B3GaAlSb5 (R3m)

This crystal was modelled from In3GaAlSb5 (R3m; itself made from InSb by substitution) by replacing In by B.

We optimised the atoms and lattice with plane-wave r2SCAN in our DFT code, keeping the symmetry. We then ran r2SCAN+SOC (our DFT code) on the result. For comparison we relaxed it with the hybrid HSE06 (our DFT code) and PBEsol (our DFT code).

Computing times, on virtual CPUs of a shared AMD EPYC server
Method | k-points | One run
r2SCAN (our DFT code) | 9×9×9 | 2.7 min on 1 CPU
PBEsol (our DFT code) | 9×9×9 | 94 s on 1 CPU
r2SCAN+SOC (our DFT code) | 9×9×9 | 2.5 min on 4 CPUs
MS0 (VASP) | 9×9×9 | not given
HSEsol+SOC (our DFT code) | 5×5×5 | 3 min on 16 CPUs
HSE06 (our DFT code) | 9×9×9 | 74 s on 16 CPUs
One run is the wall time to compute the 10-atom cell from scratch, at fixed geometry with those k-points, plus any analysis of its bands, orbitals and charges, which differs between methods.

The density of states is a broadened average over interpolated bands, and can be 20% or more from the value at the Fermi level itself.

Property | r2SCAN | HSE06 | PBEsol | r2SCAN+SOC
Band gap (eV) | 0.05 | 0.32 | 0.00 | 0.00
Formation energy (eV/atom) | 0.273 | 0.271 | 0.346 | n/a
Volume per atom (Å³) | 22.32 | 22.08 | 21.89 | n/a
Density of states at E_F (states/eV per atom) | n/a | n/a | 0.12 | 0.05
Highest phonon at Γ (cm⁻¹) | 576 | n/a | 568 | n/a

The r2SCAN gap is so narrow that the bands may be crossed or inverted.

At 0 K, r2SCAN finds no imaginary vibration at the zone centre. In r2SCAN it is unstable against its elements.

Trigonal, R3m (No. 160, hexagonal axes), with a = 3.952 Å, c = 49.513 Å
Al 3a (0, 0, 0.5991)
Ga 3a (0, 0, 0.4024)
B 3a (0, 0, 0.0011), 3a (0, 0, 0.8031), 3a (0, 0, 0.1966)
Sb 3a (0, 0, 0.0471), 3a (0, 0, 0.4554), 3a (0, 0, 0.8492), 3a (0, 0, 0.2429), 3a (0, 0, 0.6531)